Crystal record: IrPt3Si8 (Pm-3m)

IrPt3Si8 was modelled from CoSi2 (Fm-3m) by replacing 75% of the Co by Pt in an ordered pattern, then replacing Co by Ir.

How was it computed?
The geometry is from r2SCAN (our DFT code, 500 eV cutoff) under symmetry constraints. Values from the hybrid HSE06 (our DFT code) and PBEsol (VASP) follow a separate relaxation.

Computing times, on virtual CPUs of a shared AMD EPYC server
Method | k-points | One run
r2SCAN (our DFT code) | 6×6×6 | 30 s on 1 CPU
r2SCAN (VASP) | 6×6×6 | not given
PBEsol (VASP) | 6×6×6 | not given
r2SCAN+rVV10 (our DFT code) | 6×6×6 | 25 s on 1 CPU
MS-B86bl (VASP) | 6×6×6 | not given
HSE06 (our DFT code) | 6×6×6 | 36 s on 6 CPUs
One run is the wall time to compute the 12-atom cell from scratch, at fixed geometry with those k-points, plus any analysis of its bands, orbitals and charges, which differs between methods.

HSE06 tends to make a metal's bands too wide and its moments too large, so a GGA is often nearer to measurement. The density of states is a broadened average over interpolated bands, and can be 20% or more from the value at the Fermi level itself.

Where are the atoms?
data_IrPt3Si8
_symmetry_space_group_name_H-M 'Pm-3m'
_symmetry_Int_Tables_number 221
_cell_length_a 5.735
_cell_length_b 5.735
_cell_length_c 5.735
_cell_angle_alpha 90
_cell_angle_beta 90
_cell_angle_gamma 90
loop_
_atom_site_label
_atom_site_fract_x
_atom_site_fract_y
_atom_site_fract_z
Si1 0.2527 0.2527 0.2527
Pt1 0 0 0.5
Ir1 0.5 0.5 0.5

What is known of its stability?
At 0 K, r2SCAN finds no imaginary vibration at the zone centre.

What does the calculation predict?
Formation energy (eV/atom): r2SCAN gives −0.496, HSE06 gives −0.576, PBEsol gives −0.561
Volume per atom (Å³): r2SCAN gives 15.72, HSE06 gives 15.60, PBEsol gives 15.68
Bulk modulus (GPa): HSE06 gives 185, PBEsol gives 180
Density of states within 0.4 eV of E_F (states/eV per atom): r2SCAN gives 0.13, HSE06 gives 0.11, PBEsol gives 0.17
Highest phonon at Γ (cm⁻¹): r2SCAN gives 426, HSE06 gives 434, PBEsol gives 424

It has no band gap in r2SCAN. It has none in HSE06 either. Local-orbital vdW-DF2 in the program SIESTA disagrees on the volume per atom, giving 17.65 Å³.